Crystal record: Sr2CdO3 (Immm)

This crystal was modelled from Ca2CuO3 (Immm) by replacing Cu by Cd, then replacing Ca by Sr.

How was it computed?
Structure relaxed by r2SCAN in our DFT code. Also run on that structure: the hybrid HSE06 (our DFT code). Relaxed separately: PBEsol (our DFT code) and the machine-learned potential MACE-MPA-0.

Computing times, on virtual CPUs of a shared AMD EPYC server
Method | k-points | One run
r2SCAN (our DFT code) | 11×11×11 | 90 s on 1 CPU
r2SCAN (VASP) | 11×11×11 | not given
PBEsol (our DFT code) | 11×11×11 | 65 s on 1 CPU
r2SCAN (our DFT code, second run) | 11×11×11 | 38 s on 1 CPU
TASK (VASP) | 11×11×11 | not given
HSE06 (our DFT code) | 10×10×10 | 51 s on 8 CPUs
MACE-MPA-0 | n/a | under 1 s on 1 CPU
One run is the wall time to compute the 6-atom cell from scratch, at fixed geometry with those k-points, plus any analysis of its bands, orbitals and charges, which differs between methods.

A machine-learned potential finds that this structure, once disturbed, distorts and gains at least 95 meV per atom.

Where are the atoms?
data_Sr2CdO3
_symmetry_space_group_name_H-M 'Immm'
_symmetry_Int_Tables_number 71
_cell_length_a 3.454
_cell_length_b 4.196
_cell_length_c 13.49
_cell_angle_alpha 90
_cell_angle_beta 90
_cell_angle_gamma 90
loop_
_atom_site_label
_atom_site_fract_x
_atom_site_fract_y
_atom_site_fract_z
O1 0 0.5 0
O2 0 0 0.1663
Sr1 0 0 0.3463
Cd1 0 0 0

Sr has 7 O at 2.43 to 2.72 Å; Cd has 4 O at 2.10 to 2.24 Å.

What does the calculation predict?
Property | r2SCAN | HSE06 | PBEsol | MACE-MPA-0
Band gap (eV) | 1.14 | 1.90 | 0.76 | n/a
Formation energy (eV/atom) | −2.286 | n/a | −2.127 | −2.198
Volume per atom (Å³) | 16.29 | n/a | 15.98 | 16.90
Bulk modulus (GPa) | n/a | n/a | 90 | 79
Harmonic-mean electron mass (m_e) | 0.399 | 0.387 | 0.375 | n/a
Harmonic-mean hole mass (m_e) | 1.53 | 1.46 | 1.39 | n/a
Shear modulus (GPa) | n/a | n/a | 40 | 39

In r2SCAN the gap is indirect; the valence edge is mainly O p.

What is known of its stability?
At 0 K, PBEsol finds it unstable, with imaginary vibration at the zone centre (down to 144i cm⁻¹).